Relaxed structures: CaH2

In CaH2, every Ca atom was replaced by Mg, Ge or Cd. Each began in the structure of CaH2, and the atoms and the lattice relaxed within its symmetry.

CaH2 (Pnma), relaxed in PBEsol (VASP):
{"group": "Pnma", "cell": {"a": 5.808, "b": 3.532, "c": 6.682}, "sites": [["Ca", "4c", 0.2393, 0.25, 0.8894], ["H", "4c", 0.0257, 0.75, 0.6806], ["H", "4c", 0.1457, 0.75, 0.0721]]}

MgH2 (Pnma), relaxed in PBEsol (VASP):
{"group": "Pnma", "cell": {"a": 5.274, "b": 3.082, "c": 5.972}, "sites": [["H", "4c", 0.0227, 0.75, 0.6677], ["H", "4c", 0.1387, 0.75, 0.0738], ["Mg", "4c", 0.2468, 0.25, 0.894]]}

GeH2 (Pnma), unstable to distortion according to a learned potential, relaxed in PBEsol (VASP):
{"group": "Pnma", "cell": {"a": 4.588, "b": 3.793, "c": 7.426}, "sites": [["Ge", "4c", 0.2029, 0.25, 0.9036], ["H", "4c", 0.1159, 0.75, 0.5922], ["H", "4c", 0.1164, 0.75, 0.9506]]}

GeH2 (Pnma), unstable to distortion according to a learned potential, relaxed in r2SCAN (VASP) (doubtful: it relaxed to a cell whose proportions differ from the given one's by over 8%):
{"group": "Pnma", "cell": {"a": 4.911, "b": 3.79, "c": 8.42}, "sites": [["Ge", "4c", 0.1932, 0.25, 0.9153], ["H", "4c", 0.1081, 0.75, 0.9695], ["H", "4c", 0.144, 0.75, 0.5801]]}

CdH2 (Pnma), held on the lattice of CaH2, relaxed in PBEsol (VASP):
{"group": "Pnma", "cell": {"a": 5.808, "b": 3.532, "c": 6.682}, "sites": [["Cd", "4c", 0.2063, 0.75, 0.3479], ["H", "4c", 0.0269, 0.75, 0.1245], ["H", "4c", 0.1414, 0.75, 0.6125]]}

CdH2 (Pnma), held on the lattice of CaH2, relaxed in r2SCAN (VASP):
{"group": "Pnma", "cell": {"a": 5.895, "b": 3.559, "c": 6.772}, "sites": [["Cd", "4c", 0.2115, 0.75, 0.3498], ["H", "4c", 0.0272, 0.75, 0.1341], ["H", "4c", 0.1428, 0.75, 0.6085]]}
